Relaxed structures from a DFT study of interstitial Cl in ZrO2 (Pca21)

They can include metastable forms and reference structures, such as a clean host or a free molecule. Learned potentials proposed many of the starting structures, and made any amorphous part.

A periodic cell (ClO128Zr64, charge +2, atomic moments summing to 0.9 μB), relaxed in r2SCAN:
193
Lattice="0 10.1442 10.1948 0 10.1442 -10.1948 -10.5722 10.1442 0" pbc="T T T"
O -1.19 10.338 -8.925
O -3.918 15.049 -8.855
O -6.596 15.544 -8.932
O -9.151 20.117 -8.936
O -7.257 18.159 -8.351
O -1.96 13.059 -8.271
Zr -0.127 8.948 -7.65
Zr -8.173 16.468 -7.675
Zr -2.602 11.232 -7.591
Zr -5.605 14.399 -7.542
O -9.332 20.114 -6.381
O -1.345 10.302 -6.34
O -4.102 15.086 -6.317
O -6.773 15.533 -6.322
O -0.717 7.939 -5.839
O -0.678 13.029 -5.801
O -8.681 17.445 -5.845
O -3.358 17.407 -5.803
O -5.978 18.144 -5.804
O -8.618 22.485 -5.818
O -3.266 12.283 -5.737
O -5.998 13.15 -5.718
Zr -2.483 8.933 -5.082
Zr -5.101 11.368 -5.131
Zr -7.792 14.031 -5.068
Zr -2.477 14.034 -5.079
Zr -10.429 16.396 -5.095
Zr -7.765 19.121 -5.131
Zr -10.376 21.476 -5.087
Zr -5.141 16.458 -5.027
O -6.5 10.359 -3.852
O -3.89 20.016 -3.925
O -1.236 5.237 -3.814
O -3.876 9.962 -3.84
O -1.214 10.332 -3.825
O -9.177 15.025 -3.815
O -3.847 15.043 -3.802
O -6.517 15.412 -3.805
O -1.201 15.41 -3.818
O -9.142 20.099 -3.828
O -6.512 20.488 -3.845
O -9.123 25.179 -3.821
O -1.937 7.952 -3.261
O -4.588 12.339 -3.277
O -1.923 13.047 -3.254
O -9.867 17.404 -3.271
O -7.211 18.08 -3.307
O -1.931 18.105 -3.298
O -9.85 22.482 -3.267
O -7.189 23.171 -3.272
O -7.251 13.056 -3.236
O -4.58 17.389 -3.232
Zr -0.176 3.877 -2.551
Zr -2.817 6.254 -2.56
Zr -5.45 8.985 -2.587
Zr -0.162 8.966 -2.555
Zr -8.086 11.329 -2.571
Zr -2.807 11.335 -2.577
Zr -0.153 14.045 -2.557
Zr -8.098 16.381 -2.572
Zr -2.782 16.407 -2.551
Zr -5.478 19.083 -2.608
Zr -8.108 21.487 -2.585
Zr -5.443 14.039 -2.549
O -4.054 20.198 -1.379
O -1.396 5.314 -1.27
O -4.066 9.961 -1.297
O -6.709 10.341 -1.296
O -1.429 10.35 -1.288
O -9.346 15.016 -1.281
O -4.065 15.051 -1.267
O -6.706 15.432 -1.267
O -1.415 15.418 -1.276
O -9.368 20.111 -1.279
O -6.775 20.409 -1.331
O -9.34 25.174 -1.282
O -8.632 17.386 -0.751
O -0.722 2.93 -0.66
O -3.346 7.263 -0.707
O -6.004 7.967 -0.744
O -0.695 7.983 -0.706
O -8.647 12.339 -0.722
O -3.349 12.345 -0.742
O -5.997 13.046 -0.723
O -0.692 13.053 -0.721
O -3.35 17.442 -0.731
O -0.704 18.123 -0.74
O -5.973 18.15 -0.713
O -8.604 22.475 -0.72
O -5.931 23.091 -0.719
O -8.631 27.553 -0.731
Zr -5.311 21.26 -0.132
Zr -5.128 6.305 -0.024
Zr -7.773 8.981 -0.021
Zr -2.482 8.984 -0.024
Zr -10.386 11.342 -0.028
Zr -5.12 11.339 -0.028
Zr -7.763 14.049 -0.008
Zr -2.49 14.042 -0.01
Zr -10.384 16.42 -0.024
Zr -5.127 16.414 -0.01
Zr -7.828 19.065 0.005
Zr -2.472 19.116 -0.026
Zr -10.421 21.485 -0.021
O -3.448 22.471 -0.031
Zr -7.78 24.18 0.003
Zr -10.418 26.537 -0.044
Zr -2.417 4.091 0.12
O -3.87 9.968 1.242
O -1.226 10.347 1.249
O -6.509 10.359 1.249
O -3.881 20.097 1.228
O -6.576 20.438 1.232
O -9.183 25.187 1.249
O -1.221 5.31 1.301
O -9.156 15.039 1.276
O -3.861 15.048 1.272
O -6.505 15.418 1.273
O -1.231 15.438 1.266
O -9.165 20.118 1.267
O -4.603 7.266 1.844
O -1.955 7.987 1.843
O -9.88 12.335 1.829
O -4.576 12.345 1.81
O -7.228 13.049 1.824
O -1.939 13.049 1.81
O -9.844 17.432 1.786
O -4.577 17.405 1.837
O -7.217 18.095 1.823
O -1.943 18.141 1.825
O -9.866 22.488 1.815
O -9.888 27.56 1.784
O -7.268 23.287 1.874
Cl -4.836 22.318 2.165
Zr -5.457 8.989 2.519
Zr -0.152 8.981 2.512
Zr -8.087 11.345 2.525
Zr -2.803 11.336 2.513
Zr -5.441 14.046 2.53
Zr -0.17 14.056 2.521
Zr -8.087 16.402 2.546
Zr -2.796 16.412 2.539
Zr -8.118 21.507 2.536
Zr -0.14 3.887 2.58
Zr -2.811 6.312 2.596
Zr -5.434 19.089 2.551
O -1.433 5.257 3.835
O -4.055 9.963 3.767
O -1.404 10.344 3.786
O -6.701 10.353 3.797
O -9.346 15.038 3.831
O -4.064 15.025 3.823
O -6.704 15.417 3.828
O -1.425 15.405 3.818
O -9.342 20.123 3.801
O -3.99 20.067 3.808
O -6.691 20.504 3.795
O -9.366 25.194 3.817
O -0.698 7.938 4.327
O -0.698 13.033 4.328
O -3.339 12.308 4.37
O -5.983 13.037 4.36
O -8.632 17.42 4.366
O -3.34 17.381 4.395
O -5.974 18.114 4.369
O -8.629 22.48 4.374
Zr -2.446 8.942 5.012
Zr -5.135 11.322 5.038
Zr -7.747 14.041 5.092
Zr -2.475 14.023 5.068
Zr -10.396 16.402 5.093
Zr -5.118 16.396 5.09
Zr -7.756 19.125 5.071
Zr -10.399 21.495 5.062
O -1.19 10.275 6.3
O -3.857 14.999 6.388
O -6.482 15.399 6.382
O -9.139 20.103 6.355
O -1.874 12.945 6.813
O -4.558 12.297 6.89
O -9.851 17.396 6.924
O -4.572 17.405 6.925
O -7.214 18.107 6.9
O -9.866 22.475 6.92
Zr -2.746 11.186 7.394
Zr -0.136 8.939 7.628
Zr -5.422 14.019 7.631
Zr -8.061 16.4 7.643
O -1.448 10.383 8.878
O -3.083 12.696 8.909
O -6.691 15.357 8.928
O -9.352 20.106 8.906
O -4.064 15.056 8.959

A periodic cell (ClO128Zr64, charge -3, atomic moments summing to 1.4 μB), relaxed in r2SCAN:
193
Lattice="0 10.1442 10.1948 0 10.1442 -10.1948 -10.5722 10.1442 0" pbc="T T T"
O -1.233 10.353 -8.93
O -3.88 15.024 -8.93
O -6.508 15.407 -8.939
O -9.185 20.058 -8.82
O -1.978 13.068 -8.324
O -7.26 18.051 -8.306
Zr -2.806 11.327 -7.657
Zr -5.447 14.029 -7.691
Zr -0.173 8.959 -7.641
Zr -8.106 16.378 -7.645
O -1.449 10.311 -6.371
O -4.07 15.028 -6.392
O -6.704 15.388 -6.399
O -9.394 19.982 -6.225
O -5.976 13.019 -5.89
O -3.374 17.423 -5.856
O -0.731 7.915 -5.822
O -3.33 12.323 -5.825
O -0.668 13.074 -5.789
O -8.623 17.348 -5.771
O -6.014 18.08 -5.779
Zr -7.777 14.004 -5.156
O -8.546 22.262 -5.169
Zr -2.491 8.947 -5.103
Zr -5.139 11.335 -5.112
Zr -2.475 14.028 -5.115
Zr -10.419 16.37 -5.091
Zr -5.126 16.38 -5.111
Zr -7.772 19.095 -5.087
Zr -10.468 21.485 -4.992
O -6.5 10.298 -3.869
O -3.854 15.052 -3.856
O -6.532 15.411 -3.866
O -1.175 5.197 -3.801
O -3.874 9.947 -3.826
O -1.276 10.285 -3.799
O -9.13 14.975 -3.842
O -1.232 15.411 -3.823
O -9.188 20.026 -3.751
O -3.863 20.083 -3.82
O -6.516 20.476 -3.825
O -9.156 25.153 -3.823
O -7.169 12.932 -3.466
O -1.925 7.914 -3.283
O -4.555 12.347 -3.321
O -1.941 13.02 -3.284
O -9.876 17.39 -3.284
O -4.572 17.406 -3.276
O -1.924 18.108 -3.263
O -7.209 18.118 -3.248
O -7.245 23.237 -3.094
O -9.986 22.4 -3.04
Zr -5.478 8.954 -2.566
Zr -8.109 11.331 -2.635
Zr -2.829 11.322 -2.563
Zr -5.473 14.051 -2.608
Zr -8.106 16.391 -2.607
Zr -2.808 16.398 -2.562
Zr -8.126 21.481 -2.59
Zr -0.081 3.77 -2.495
Zr -2.779 6.228 -2.543
Zr -0.154 8.949 -2.547
Zr -0.169 14.051 -2.536
Zr -5.457 19.097 -2.535
O -1.439 5.238 -1.256
O -4.081 9.94 -1.273
O -6.735 10.346 -1.338
O -1.435 10.347 -1.271
O -4.028 15.033 -1.299
O -9.419 15.191 -1.329
O -1.406 15.429 -1.277
O -6.595 15.664 -1.275
O -9.351 20.093 -1.255
O -4.034 20.088 -1.277
O -6.71 20.505 -1.295
O -9.347 25.177 -1.272
O -8.919 12.626 -1.198
O -5.969 13.102 -0.907
O -6.049 7.877 -0.831
O -0.77 2.861 -0.683
O -3.344 7.259 -0.72
O -0.711 7.976 -0.719
O -3.358 12.335 -0.72
O -0.713 13.069 -0.679
O -8.636 17.44 -0.723
O -3.335 17.401 -0.717
O -0.691 18.114 -0.715
O -5.93 18.178 -0.658
O -8.609 22.451 -0.672
O -3.337 22.451 -0.7
O -5.948 23.195 -0.667
O -8.631 27.556 -0.703
Zr -7.788 14.189 -0.305
Zr -2.507 3.882 -0.004
Zr -5.139 6.256 -0.044
Zr -2.482 8.981 -0.001
Zr -10.378 11.335 0.02
Zr -5.111 11.335 -0.004
Zr -2.497 14.059 -0.024
Zr -10.434 16.435 0.003
Zr -5.098 16.387 0.02
Zr -7.749 19.1 -0.019
Zr -2.473 19.11 -0.007
Zr -10.404 21.477 -0.035
Zr -5.121 21.46 -0.022
Zr -7.755 24.166 -0.026
Zr -10.393 26.552 -0.001
Zr -7.749 8.975 0.062
Cl -7.386 12.043 0.866
O -6.127 9.856 1.042
O -9.17 15.011 1.203
O -1.248 5.283 1.275
O -3.709 10.051 1.285
O -1.151 10.324 1.273
O -3.855 15.039 1.271
O -6.523 15.238 1.268
O -1.226 15.41 1.27
O -9.129 20.081 1.27
O -3.864 20.084 1.273
O -6.497 20.468 1.267
O -9.153 25.155 1.261
O -4.564 7.253 1.783
O -1.925 7.947 1.82
O -9.954 12.387 1.786
O -1.975 13.044 1.806
O -9.852 17.382 1.833
O -7.21 18.039 1.83
O -1.941 18.102 1.817
O -9.882 22.465 1.811
O -4.583 22.456 1.818
O -7.227 23.178 1.814
O -4.686 12.335 1.908
O -4.579 17.386 1.862
O -9.899 27.515 1.855
Zr -0.177 3.935 2.531
Zr -2.81 6.244 2.522
Zr -0.142 8.94 2.523
Zr -0.169 14.023 2.514
Zr -8.082 16.308 2.522
Zr -2.802 16.386 2.54
Zr -5.454 19.098 2.538
Zr -8.088 21.465 2.503
Zr -5.386 8.903 2.603
Zr -2.77 11.359 2.571
Zr -5.518 14.02 2.706
Zr -8.392 11.457 2.996
O -7.52 13.368 3.085
O -1.44 5.283 3.828
O -4.039 9.951 3.836
O -6.7 10.346 3.782
O -1.422 10.299 3.801
O -4.046 15.012 3.822
O -9.381 15.063 3.827
O -1.429 15.384 3.829
O -9.343 20.072 3.797
O -4.076 20.108 3.817
O -6.722 20.48 3.791
O -9.381 25.145 3.809
O -6.623 15.585 3.871
O -0.74 12.984 4.295
O -8.65 22.461 4.291
O -0.709 7.951 4.38
O -3.312 12.296 4.425
O -8.639 17.399 4.364
O -3.348 17.393 4.368
O -5.95 18.159 4.407
O -5.772 13.168 4.757
Zr -10.419 21.443 5.015
Zr -2.473 8.952 5.088
Zr -5.107 11.304 5.131
Zr -7.703 14.02 5.104
Zr -2.457 14.022 5.115
Zr -10.403 16.402 5.101
Zr -5.107 16.421 5.108
Zr -7.755 19.084 5.058
O -1.215 10.319 6.355
O -3.84 15.02 6.376
O -6.509 15.416 6.386
O -9.157 20.066 6.359
O -9.889 22.464 6.713
O -1.915 13.008 6.946
O -9.867 17.393 6.949
O -4.563 17.4 6.936
O -7.234 18.078 6.878
O -4.574 12.264 7.024
Zr -0.145 8.968 7.646
Zr -2.79 11.312 7.648
Zr -5.449 14.008 7.625
Zr -8.075 16.391 7.645
O -1.393 10.335 8.919
O -4.074 15.02 8.915
O -6.704 15.385 8.913
O -9.325 20.149 8.954

A periodic cell (ClO128Zr64, charge -2, atomic moments summing to 0.7 μB), relaxed in r2SCAN:
193
Lattice="0 10.1442 10.1948 0 10.1442 -10.1948 -10.5722 10.1442 0" pbc="T T T"
O -1.257 10.372 -8.97
O -9.18 20.124 -8.955
O -6.589 15.637 -8.86
O -1.979 13.132 -8.279
O -7.283 18.196 -8.317
Zr -0.179 8.99 -7.689
Zr -8.118 16.418 -7.662
Zr -2.835 11.334 -7.647
Zr -5.478 14.047 -7.619
O -1.402 10.352 -6.397
O -4.048 15.038 -6.361
O -9.349 20.107 -6.39
O -6.688 15.458 -6.346
O -0.698 7.959 -5.852
O -8.665 22.522 -5.931
O -0.665 13.055 -5.791
O -8.636 17.417 -5.787
O -3.362 17.41 -5.792
O -5.972 18.128 -5.81
O -3.265 12.274 -5.707
O -5.936 13.099 -5.637
Zr -2.454 8.972 -5.12
Zr -5.093 11.329 -5.135
Zr -7.744 14.031 -5.141
Zr -2.467 14.036 -5.101
Zr -10.407 16.409 -5.108
Zr -5.143 16.402 -5.096
Zr -7.759 19.122 -5.079
Zr -10.36 21.475 -5.093
O -3.865 20.047 -3.938
O -9.12 25.175 -3.869
O -1.221 5.24 -3.829
O -3.851 9.943 -3.83
O -6.486 10.336 -3.812
O -1.192 10.336 -3.844
O -9.154 15.009 -3.849
O -3.854 15.028 -3.822
O -6.512 15.401 -3.825
O -1.202 15.407 -3.824
O -9.103 20.134 -3.818
O -6.446 20.482 -3.773
O -7.194 23.145 -3.589
O -1.914 7.964 -3.275
O -1.926 13.039 -3.259
O -9.867 17.4 -3.267
O -7.216 18.078 -3.289
O -1.923 18.095 -3.31
O -9.812 22.497 -3.272
O -4.59 12.304 -3.238
O -7.256 13.054 -3.224
O -4.588 17.387 -3.239
Zr -0.15 3.877 -2.566
Zr -2.813 6.273 -2.602
Zr -5.448 8.948 -2.557
Zr -0.119 8.994 -2.564
Zr -8.075 11.321 -2.567
Zr -2.802 11.334 -2.582
Zr -5.448 14.02 -2.574
Zr -0.134 14.037 -2.559
Zr -8.073 16.373 -2.602
Zr -2.8 16.407 -2.56
Zr -5.449 19.095 -2.507
Zr -7.97 21.614 -2.452
O -3.998 20.065 -1.392
O -6.342 22.743 -1.412
O -1.323 5.399 -1.3
O -4.061 9.94 -1.293
O -6.702 10.315 -1.275
O -1.432 10.339 -1.302
O -9.313 15.019 -1.302
O -4.061 15.018 -1.288
O -6.693 15.409 -1.294
O -1.424 15.417 -1.282
O -9.366 20.118 -1.271
O -9.36 25.212 -1.329
O -6.78 20.344 -1.197
O -8.607 17.392 -0.771
O -0.693 2.99 -0.672
O -3.335 7.232 -0.735
O -5.983 7.92 -0.71
O -0.672 8.01 -0.695
O -8.631 12.32 -0.724
O -3.344 12.324 -0.737
O -5.987 13.031 -0.729
O -0.729 13.048 -0.731
O -3.333 17.402 -0.712
O -5.987 18.077 -0.688
O -0.709 18.114 -0.739
O -8.739 22.513 -0.696
O -8.62 27.553 -0.738
Cl -3.264 22.375 -0.483
Zr -10.409 11.348 -0.052
Zr -5.129 6.179 0
Zr -7.76 8.951 -0.002
Zr -2.489 8.958 -0.037
Zr -5.114 11.321 -0.035
Zr -7.758 14.038 -0.034
Zr -2.48 14.038 -0.028
Zr -5.109 16.395 -0.018
Zr -10.326 16.452 -0.046
Zr -7.82 19.071 0.031
Zr -2.523 19.157 -0.045
Zr -10.43 21.481 -0.028
Zr -10.391 26.529 -0.036
Zr -2.338 4.242 0.071
Zr -7.586 24.061 0.142
Zr -5.533 21.663 0.194
O -5.583 23.733 0.55
O -3.868 9.967 1.235
O -1.253 10.352 1.248
O -6.501 15.405 1.238
O -3.95 20.081 1.244
O -9.17 25.161 1.241
O -3.765 5.038 1.312
O -1.135 5.365 1.309
O -6.507 10.365 1.263
O -9.129 15.044 1.25
O -3.848 15.038 1.257
O -1.221 15.432 1.259
O -9.202 20.111 1.266
O -6.643 20.444 1.384
O -4.577 7.312 1.833
O -1.936 8 1.828
O -9.887 12.336 1.787
O -4.565 12.344 1.778
O -7.23 13.041 1.802
O -1.936 13.052 1.815
O -9.814 17.46 1.773
O -7.196 18.084 1.837
O -1.958 18.142 1.82
O -9.876 27.568 1.803
O -4.584 17.381 1.859
O -9.904 22.453 1.863
O -4.72 22.267 2.282
O -7.412 23.367 2.279
Zr -5.466 8.969 2.531
Zr -0.159 8.997 2.498
Zr -8.095 11.328 2.51
Zr -2.805 11.334 2.499
Zr -5.426 14.044 2.489
Zr -0.148 14.058 2.509
Zr -8.083 16.409 2.52
Zr -2.785 16.412 2.523
Zr -5.421 19.111 2.547
Zr -0.149 3.865 2.564
Zr -2.788 6.334 2.612
Zr -8.134 21.488 2.595
O -1.41 5.274 3.835
O -4.065 9.976 3.769
O -1.406 10.345 3.787
O -6.725 10.365 3.84
O -4.046 15.02 3.793
O -9.356 15.07 3.786
O -6.675 15.44 3.772
O -1.415 15.402 3.813
O -4.008 20.04 3.832
O -9.348 20.101 3.818
O -9.354 25.192 3.81
O -6.688 20.488 3.863
O -0.701 7.94 4.319
O -3.324 12.319 4.339
O -5.962 13.039 4.268
O -0.68 13.041 4.376
O -8.622 17.415 4.362
O -3.316 17.385 4.388
O -5.968 18.113 4.394
O -8.627 22.423 4.502
Zr -2.453 8.954 5.023
Zr -7.761 14.061 4.979
Zr -5.144 11.338 5.056
Zr -2.471 14.015 5.075
Zr -10.396 16.402 5.089
Zr -5.096 16.4 5.053
Zr -7.745 19.103 5.103
Zr -10.402 21.483 5.086
O -1.21 10.285 6.312
O -3.852 15.036 6.33
O -6.5 15.42 6.329
O -9.142 20.088 6.368
O -4.471 12.347 6.813
O -1.904 12.985 6.915
O -9.843 17.392 6.912
O -4.57 17.398 6.912
O -7.219 18.093 6.935
O -9.89 22.436 6.973
Zr -2.778 11.187 7.436
Zr -5.485 14.007 7.536
Zr -0.136 8.933 7.644
Zr -8.07 16.355 7.649
O -1.385 10.357 8.846
O -3.983 14.97 8.892
O -6.641 15.319 8.899
O -9.334 20.094 8.91

A periodic cell (ClO64Zr32, charge -1), relaxed in r2SCAN:
97
Lattice="10.5722 0 0 5.2861 -10.1442 0 5.2861 0 -10.1948" pbc="T T T"
Zr 10.602 -3.888 -10.062
O 14.627 -9.964 -8.973
O 14.625 -4.903 -8.957
O 6.734 -0.226 -8.953
O 12.02 -0.208 -8.966
O 19.953 -10.009 -8.91
O 11.964 -5.329 -8.882
O 17.266 -5.323 -8.921
O 9.295 -4.959 -8.908
O 8.68 -2.256 -8.496
O 11.284 -7.97 -8.385
O 16.571 -7.985 -8.369
O 8.636 -7.334 -8.443
O 13.937 -7.239 -8.373
O 5.974 -2.988 -8.422
O 13.908 -2.198 -8.276
O 11.204 -2.99 -8.21
Zr 18.373 -8.999 -7.652
Zr 13.037 -8.928 -7.736
Zr 7.751 -3.911 -7.684
Zr 13.046 -3.928 -7.675
Zr 5.148 -1.294 -7.666
Zr 10.439 -1.186 -7.71
Zr 10.386 -6.285 -7.645
Zr 15.717 -6.267 -7.649
O 14.461 -9.876 -6.463
O 6.488 -0.109 -6.466
O 9.151 -10.024 -6.389
O 11.805 -5.333 -6.362
O 9.136 -4.906 -6.407
O 14.459 -4.892 -6.384
O 11.806 -0.2 -6.402
O 6.531 -5.24 -6.328
O 7.043 -2.659 -6.167
O 9.907 -2.109 -5.973
O 9.81 -7.375 -5.945
O 7.237 -7.991 -5.8
O 12.529 -7.975 -5.842
O 15.201 -7.268 -5.824
O 12.537 -2.938 -5.786
O 4.573 -2.218 -5.774
Zr 8.054 -1.058 -5.357
Zr 10.714 -8.974 -5.165
Zr 16.041 -8.997 -5.108
Zr 13.413 -6.286 -5.109
Zr 5.479 -3.905 -5.079
Zr 10.791 -3.928 -5.129
Zr 13.367 -1.206 -5.127
Zr 8.122 -6.277 -5.026
Cl 8.592 -3.194 -4.195
O 9.764 -5.405 -4.055
O 9.346 -9.965 -3.86
O 6.71 -0.279 -3.918
O 9.325 -0.006 -3.875
O 12.179 -5.234 -3.815
O 14.723 -4.922 -3.827
O 11.984 -0.225 -3.849
O 6.757 -5.314 -3.714
O 5.973 -8.018 -3.277
O 11.319 -8.038 -3.345
O 13.961 -7.352 -3.299
O 3.329 -2.176 -3.27
O 8.632 -7.351 -3.22
O 5.939 -2.9 -3.224
O 11.218 -2.92 -3.209
Zr 13.076 -9.074 -2.605
Zr 7.751 -9.015 -2.581
Zr 5.143 -6.295 -2.551
Zr 13.098 -3.894 -2.552
Zr 5.111 -1.149 -2.591
Zr 10.517 -6.386 -2.524
Zr 10.372 -1.235 -2.439
Zr 7.541 -3.765 -2.144
O 8.352 -1.83 -2.083
O 9.128 -4.88 -1.36
O 9.148 -9.969 -1.307
O 11.806 -5.286 -1.283
O 3.84 -4.91 -1.279
O 1.221 -0.215 -1.298
O 6.479 -0.161 -1.31
O 14.513 -9.79 -1.248
O 6.411 -5.247 -1.168
O 12.464 -7.942 -0.828
O 4.618 -2.195 -0.76
O 7.217 -7.968 -0.725
O 9.846 -7.271 -0.68
O 4.598 -7.238 -0.704
O 1.983 -2.93 -0.729
O 10.074 -2.092 -0.438
O 7.175 -3.02 -0.259
Zr 5.447 -8.97 0.001
Zr 10.746 -8.975 -0.009
Zr 8.078 -6.27 -0.008
Zr 13.372 -6.31 -0.042
Zr 10.757 -3.934 -0.02
Zr 2.808 -1.202 -0.045
Zr 8.173 -1.204 -0.048

A periodic cell (ClO64Zr32, charge -1), relaxed in r2SCAN:
97
Lattice="10.5722 0 0 5.2861 -10.1442 0 5.2861 0 -10.1948" pbc="T T T"
Zr 8.001 -1.271 -10.18
Zr 13.369 -1.19 -10.188
Zr 13.415 -6.254 -10.092
Zr 16.221 -8.815 -9.812
O 15.392 -6.911 -9.785
O 14.659 -9.927 -8.997
O 17.295 -5.214 -8.961
O 19.955 -9.95 -8.934
O 11.991 -5.245 -8.928
O 9.349 -4.858 -8.949
O 14.568 -4.696 -8.891
O 6.7 -0.187 -8.931
O 12.087 -0.132 -8.807
O 6.028 -2.847 -8.468
O 11.247 -7.963 -8.401
O 8.607 -7.223 -8.407
O 11.277 -2.859 -8.364
O 8.65 -2.168 -8.33
O 13.903 -2.139 -8.342
O 13.717 -7.127 -8.092
O 16.613 -8.033 -7.94
Zr 13.044 -8.975 -7.685
Zr 10.409 -6.237 -7.694
Zr 15.591 -6.244 -7.695
Zr 7.748 -3.872 -7.658
Zr 5.126 -1.21 -7.688
Zr 13.056 -3.871 -7.63
Zr 10.425 -1.163 -7.645
Zr 18.465 -8.906 -7.522
O 9.198 -9.996 -6.375
O 14.44 -9.942 -6.402
O 11.748 -5.266 -6.383
O 6.465 -5.244 -6.416
O 9.151 -4.855 -6.422
O 6.513 -0.22 -6.377
O 14.384 -4.908 -6.348
O 11.814 -0.204 -6.327
O 9.796 -7.307 -5.979
O 12.523 -8.034 -5.931
O 4.571 -2.228 -5.891
O 7.21 -2.874 -5.823
O 12.49 -2.845 -5.846
O 9.839 -2.12 -5.817
O 7.284 -8.008 -5.671
O 15.136 -7.241 -5.713
Zr 10.756 -8.935 -5.166
Zr 8.06 -6.214 -5.164
Zr 10.75 -3.804 -5.184
Zr 16.025 -8.951 -5.113
Zr 13.298 -6.382 -5.052
Zr 5.4 -3.904 -5.106
Zr 8.061 -1.155 -5.096
Zr 13.394 -1.164 -5.1
O 9.363 -9.942 -3.887
O 12.028 -5.076 -3.907
O 9.327 -4.749 -3.915
O 14.612 -9.915 -3.828
O 11.538 -7.548 -3.775
O 6.704 -5.226 -3.85
O 14.642 -4.92 -3.826
O 11.993 -0.204 -3.805
O 6.672 -0.083 -3.773
O 8.616 -7.137 -3.421
O 3.409 -2.248 -3.392
O 5.984 -2.867 -3.255
O 11.261 -2.84 -3.285
O 8.583 -2.139 -3.267
O 5.989 -7.963 -3.232
O 13.942 -7.258 -3.169
Zr 10.466 -6.057 -2.814
Zr 7.756 -8.942 -2.585
Zr 5.155 -6.236 -2.569
Zr 7.748 -3.87 -2.556
Zr 13.095 -3.844 -2.601
Zr 10.389 -1.159 -2.559
Zr 13.029 -8.948 -2.497
Zr 5.1 -1.159 -2.488
Cl 10.109 -8.299 -1.805
O 3.49 -0.257 -1.488
O 11.803 -5.317 -1.368
O 14.375 -9.946 -1.279
O 6.532 -5.26 -1.29
O 9.187 -5.024 -1.33
O 3.884 -4.853 -1.303
O 1.067 -0.136 -1.258
O 6.501 -0.254 -1.156
O 12.476 -2.931 -0.779
O 7.368 -7.964 -0.689
O 4.643 -7.199 -0.702
O 7.256 -2.923 -0.708
O 4.585 -2.245 -0.688
O 9.837 -2.233 -0.745
O 12.607 -7.962 -0.627
Zr 10.715 -3.96 -0.055
Zr 5.421 -8.934 -0.006
Zr 13.404 -6.189 -0.037
Zr 5.467 -3.897 -0.023

A periodic cell (ClO64Zr32, charge +3), relaxed in r2SCAN:
97
Lattice="10.5722 0 0 5.2861 -10.1442 0 5.2861 0 -10.1948" pbc="T T T"
Zr 8.15 -1.206 -10.18
O 11.905 -5.24 -8.967
O 14.612 -4.704 -8.966
O 14.638 -9.942 -8.875
O 19.862 -9.913 -8.92
O 17.256 -5.223 -8.948
O 9.285 -4.833 -8.936
O 6.463 -0.114 -8.879
O 11.962 -0.137 -8.899
O 11.267 -7.814 -8.657
O 8.543 -7.231 -8.364
O 13.814 -6.905 -8.368
O 5.997 -2.871 -8.366
O 11.262 -2.918 -8.386
O 13.809 -2.169 -8.336
O 8.62 -2.133 -8.349
O 16.259 -7.992 -8.226
Zr 10.315 -6.146 -7.665
Zr 15.745 -6.002 -7.724
Zr 13.013 -3.95 -7.665
Cl 11.758 -9.102 -7.638
Zr 18.341 -8.97 -7.605
Zr 7.772 -3.834 -7.638
Zr 4.94 -1.315 -7.637
Zr 10.468 -1.267 -7.617
Zr 14.2 -8.529 -7.393
O 9.139 -9.989 -6.35
O 6.524 -5.263 -6.377
O 11.787 -5.304 -6.39
O 9.152 -4.912 -6.383
O 14.461 -4.911 -6.382
O 6.537 -0.4 -6.332
O 11.847 -0.246 -6.326
O 14.614 -10.086 -6.209
O 12.584 -8.021 -5.862
O 15.132 -7.38 -5.941
O 9.894 -7.322 -5.909
O 9.862 -2.294 -5.853
O 7.229 -7.99 -5.773
O 7.249 -2.944 -5.771
O 12.509 -2.936 -5.816
O 4.546 -2.24 -5.814
Zr 8.11 -6.287 -5.102
Zr 13.358 -6.24 -5.091
Zr 5.471 -3.907 -5.08
Zr 10.747 -3.928 -5.089
Zr 8.138 -1.254 -5.051
Zr 13.375 -1.242 -5.073
Zr 10.71 -8.999 -5.048
Zr 16.139 -9.046 -4.955
O 9.383 -9.992 -3.803
O 6.707 -5.304 -3.839
O 12.004 -5.29 -3.824
O 9.358 -4.929 -3.836
O 14.627 -4.91 -3.847
O 6.732 -0.203 -3.822
O 12.036 -0.22 -3.754
O 14.671 -9.999 -3.748
O 11.293 -7.96 -3.302
O 8.678 -7.303 -3.308
O 13.946 -7.296 -3.343
O 5.996 -2.908 -3.275
O 11.285 -2.914 -3.264
O 8.664 -2.231 -3.251
O 6.008 -7.981 -3.218
O 3.37 -2.208 -3.248
Zr 13.054 -8.97 -2.579
Zr 5.116 -6.249 -2.58
Zr 7.762 -3.917 -2.57
Zr 13.061 -3.893 -2.56
Zr 5.146 -1.209 -2.551
Zr 7.807 -8.955 -2.511
Zr 10.413 -6.263 -2.545
Zr 10.422 -1.241 -2.508
O 14.399 -9.965 -1.28
O 6.498 -5.258 -1.307
O 11.801 -5.259 -1.287
O 3.875 -4.867 -1.294
O 9.153 -4.88 -1.303
O 6.508 -0.191 -1.277
O 9.171 -9.947 -1.239
O 1.23 -0.222 -1.205
O 7.183 -7.939 -0.78
O 4.513 -7.241 -0.782
O 12.468 -7.945 -0.711
O 9.826 -7.26 -0.71
O 1.941 -2.861 -0.724
O 7.194 -2.878 -0.745
O 4.56 -2.156 -0.697
O 9.839 -2.148 -0.671
Zr 5.329 -8.966 -0.187
Zr 8.038 -6.228 -0.066
Zr 10.737 -3.854 -0.063
Zr 10.731 -8.97 -0.048
Zr 13.352 -6.23 -0.035
Zr 5.443 -3.897 -0.042
Zr 8.03 -1.169 -0.002
